Relaxed structures: TiAl3

The crystal structure of TiAl3 was changed from I4/mmm to Pmm2 or Pm-3m. The composition was held, and the atoms and the lattice relaxed within each structure's symmetry.

TiAl3 (Pmm2), relaxed in PBEsol:
{"group": "Pmm2", "cell": {"a": 2.775, "b": 4.67, "c": 4.905}, "sites": [["Al", "1a", 0, 0, 0.8404], ["Al", "1c", 0.5, 0, 0.3334], ["Al", "1d", 0.5, 0.5, 0.6636], ["Ti", "1b", 0, 0.5, 0.1626]]}
